Computed properties of Ir8SiGe3 (Pm)

Ir8SiGe3 was derived from Ir2Si (Pnma) by replacing 75% of the Si by Ge in an ordered pattern.

Method
We optimised the atoms and lattice with plane-wave r2SCAN in our DFT code, keeping the symmetry. We then ran the hybrid HSEsol+SOC (our DFT code) on the result. For comparison we relaxed it with the hybrid HSE06 (our DFT code) and the machine-learned potential MACE-MPA-0.

Computing times, on virtual CPUs of a shared AMD EPYC server
Method | k-points | One run
r2SCAN (our DFT code) | 6×8×5 | 3.7 min on 1 CPU
r2SCAN (VASP) | 6×8×5 | not given
r2SCAN+SOC (our DFT code) | 6×8×5 | 2.7 min on 4 CPUs
HSEsol+SOC (our DFT code) | 6×8×5 | 12 min on 16 CPUs
HSE06 (our DFT code) | 6×8×5 | 2.4 min on 8 CPUs
MACE-MPA-0 | n/a | under 1 s on 1 CPU
One run is the wall time to compute the 12-atom cell from scratch, at fixed geometry with those k-points, plus any analysis of its bands, orbitals and charges, which differs between methods.

HSE06 tends to make a metal's bands too wide and its moments too large, so a GGA is often nearer to measurement. HSEsol+SOC tends to make a metal's bands too wide and its moments too large, so a GGA is often nearer to measurement. HSEsol is HSE06's screened hybrid on PBEsol in place of PBE. The density of states is a broadened average over interpolated bands, and can be 20% or more from the value at the Fermi level itself.

Structure
data_Ir8SiGe3
_symmetry_space_group_name_H-M 'Pm'
_symmetry_Int_Tables_number 6
_cell_length_a 5.365
_cell_length_b 4.044
_cell_length_c 7.773
_cell_angle_alpha 90
_cell_angle_beta 90.07
_cell_angle_gamma 90
loop_
_atom_site_label
_atom_site_fract_x
_atom_site_fract_y
_atom_site_fract_z
Ge1 0.7031 0 0.3978
Ge2 0.2965 0.5 0.6003
Si1 0.7956 0.5 0.9001
Ge3 0.2055 0 0.1014
Ir1 0.5281 0 0.7067
Ir2 0.4731 0.5 0.2948
Ir3 0.9688 0.5 0.1993
Ir4 0.0241 0 0.7985
Ir5 0.6648 0 0.0663
Ir6 0.3456 0.5 0.925
Ir7 0.8373 0.5 0.5831
Ir8 0.1576 0 0.4265

Stability
At 0 K, MACE-MPA-0 finds no imaginary vibration in a supercell of 48 atoms.

Properties
Method | Formation energy (eV/atom) | Volume per atom (Å³) | Bulk modulus (GPa) | Density of states within 0.4 eV of E_F (states/eV per atom)
r2SCAN | −0.185 | 14.05 | n/a | 0.50
HSE06 | −0.329 | 13.87 | n/a | 0.35
HSEsol+SOC | n/a | n/a | n/a | 0.38
MACE-MPA-0 | −0.185 | 14.22 | 333 | n/a

It has no band gap in r2SCAN, and the states at the Fermi level are mainly Ir d. It has none in HSEsol+SOC or HSE06 either.